Relaxed structures: PtPd3Cu3

One point defect at a time was put into PtPd3Cu3: Pd vacancy; Pd-on-Pt antisite. The perfect cell has 28 atoms. Its lattice was held, and the atoms relaxed.

A neutral Pd vacancy in PtPd3Cu3 (R-3), 28-atom cell, relaxed in r2SCAN:
27
Lattice="3.543 -6.1367 0 3.543 6.1367 0 0 4.0911 8.7572" pbc="T T T"
Pd 2.548 -3.287 1.076
Pd 5.101 -2.298 1.093
Pd 2.957 -0.571 1.07
Cu 5.585 0.292 1.078
Cu 1.004 1.163 1.077
Cu 4.03 4.698 1.07
Pt 3.552 2.05 1.192
Pt 3.526 6.128 3.172
Pd 1.965 -1.829 3.329
Pd 4.518 -0.824 3.317
Cu 2.537 0.906 3.294
Cu 5.052 1.729 3.333
Cu 3.041 3.46 3.312
Pd 4.071 -3.574 3.397
Pd 2.571 4.952 5.441
Pd 5.096 5.945 5.432
Cu 4.058 0.603 5.451
Cu 2.075 2.377 5.46
Cu 4.608 3.143 5.47
Pt 3.532 -2.097 5.601
Pt 3.551 2.042 7.543
Pd 1.997 6.407 7.639
Pd 4.505 7.411 7.619
Cu 3.056 -0.595 7.665
Cu 6.078 2.943 7.688
Cu 1.496 3.816 7.671
Pd 4.13 4.674 7.66

A neutral Pd vacancy in PtPd3Cu3 (R-3), 28-atom cell, relaxed in PBEsol:
27
Lattice="3.5203 -6.0974 0 3.5203 6.0974 0 0 4.0649 8.7023" pbc="T T T"
Pd 2.527 -3.258 1.071
Pd 5.065 -2.287 1.086
Pd 2.947 -0.567 1.067
Cu 5.55 0.29 1.074
Cu 0.996 1.155 1.072
Cu 4.006 4.67 1.066
Pt 3.527 2.037 1.172
Pt 3.504 6.091 3.17
Pd 1.958 -1.808 3.305
Pd 4.495 -0.825 3.294
Cu 2.523 0.897 3.273
Cu 5.02 1.721 3.311
Cu 3.021 3.44 3.289
Pd 4.042 -3.547 3.364
Cu 4.036 0.598 5.418
Cu 2.058 2.356 5.424
Cu 4.573 3.127 5.437
Pd 2.551 4.922 5.41
Pd 5.061 5.897 5.403
Pt 3.511 -2.084 5.554
Pt 3.526 2.028 7.507
Cu 3.034 -0.592 7.616
Cu 6.04 2.922 7.636
Cu 1.488 3.793 7.622
Pd 4.096 4.644 7.611
Pd 1.987 6.371 7.589
Pd 4.479 7.356 7.571

A neutral Pd-on-Pt antisite in PtPd3Cu3 (R-3), 28-atom cell, relaxed in r2SCAN:
{"group": "R3", "cell": {"a": 7.086, "c": 26.272}, "sites": [["Cu", "9b", 0.0477, 0.814, 0.5409], ["Cu", "9b", 0.0478, 0.8139, 0.041], ["Cu", "9b", 0.1463, 0.4318, 0.6258], ["Cu", "9b", 0.1464, 0.4326, 0.1256], ["Pd", "3a", 0, 0, 0.8796], ["Pd", "9b", 0.0367, 0.7962, 0.2922], ["Pd", "9b", 0.0383, 0.7975, 0.7926], ["Pd", "9b", 0.1293, 0.426, 0.8742], ["Pd", "9b", 0.1315, 0.4262, 0.3743], ["Pt", "3a", 0, 0, 0.121], ["Pt", "3a", 0, 0, 0.379], ["Pt", "3a", 0, 0, 0.6207]]}

A neutral Pd-on-Pt antisite in PtPd3Cu3 (R-3), 28-atom cell, relaxed in PBEsol:
{"group": "R3", "cell": {"a": 7.041, "c": 26.107}, "sites": [["Cu", "9b", 0.0476, 0.8136, 0.0411], ["Cu", "9b", 0.0477, 0.8136, 0.5409], ["Cu", "9b", 0.1462, 0.4319, 0.6257], ["Cu", "9b", 0.1463, 0.4325, 0.1256], ["Pd", "3a", 0, 0, 0.8791], ["Pd", "9b", 0.0381, 0.7976, 0.2922], ["Pd", "9b", 0.0393, 0.7987, 0.7925], ["Pd", "9b", 0.1307, 0.426, 0.8743], ["Pd", "9b", 0.1325, 0.4262, 0.3744], ["Pt", "3a", 0, 0, 0.1214], ["Pt", "3a", 0, 0, 0.3786], ["Pt", "3a", 0, 0, 0.6211]]}
